Relaxed structures: MgCo3C

In MgCo3C, every Mg atom was replaced by Sc or Zn. Each began in the structure of MgCo3C, and the atoms and the lattice relaxed within its symmetry.

MgCo3C (Pm-3m), spin-polarized, relaxed in PBE (VASP):
{"group": "Pm-3m", "cell": {"a": 3.771}, "sites": [["C", "1b", 0.5, 0.5, 0.5], ["Co", "3c", 0, 0.5, 0.5], ["Mg", "1a", 0, 0, 0]]}

ScCo3C (Pm-3m), relaxed in PBE (VASP):
{"group": "Pm-3m", "cell": {"a": 3.807}, "sites": [["C", "1b", 0.5, 0.5, 0.5], ["Co", "3c", 0, 0.5, 0.5], ["Sc", "1a", 0, 0, 0]]}

ScCo3C (Pm-3m), relaxed in LDA (Quantum ESPRESSO):
{"group": "Pm-3m", "cell": {"a": 3.722}, "sites": [["C", "1b", 0.5, 0.5, 0.5], ["Co", "3c", 0, 0.5, 0.5], ["Sc", "1a", 0, 0, 0]]}

ZnCo3C (Pm-3m), spin-polarized, relaxed in PBE (VASP):
{"group": "Pm-3m", "cell": {"a": 3.733}, "sites": [["C", "1b", 0.5, 0.5, 0.5], ["Co", "3c", 0, 0.5, 0.5], ["Zn", "1a", 0, 0, 0]]}

ZnCo3C (Pm-3m), spin-polarized, relaxed in LDA (Quantum ESPRESSO):
{"group": "Pm-3m", "cell": {"a": 3.646}, "sites": [["C", "1b", 0.5, 0.5, 0.5], ["Co", "3c", 0, 0.5, 0.5], ["Zn", "1a", 0, 0, 0]]}

ZnCo3C (Pm-3m), held on the lattice of MgCo3C, spin-polarized, relaxed in PBE (VASP):
{"group": "Pm-3m", "cell": {"a": 3.771}, "sites": [["C", "1b", 0.5, 0.5, 0.5], ["Co", "3c", 0, 0.5, 0.5], ["Zn", "1a", 0, 0, 0]]}

ZnCo3C (Pm-3m), held on the lattice of MgCo3C, spin-polarized, relaxed in LDA (Quantum ESPRESSO):
{"group": "Pm-3m", "cell": {"a": 3.688}, "sites": [["C", "1b", 0.5, 0.5, 0.5], ["Co", "3c", 0, 0.5, 0.5], ["Zn", "1a", 0, 0, 0]]}
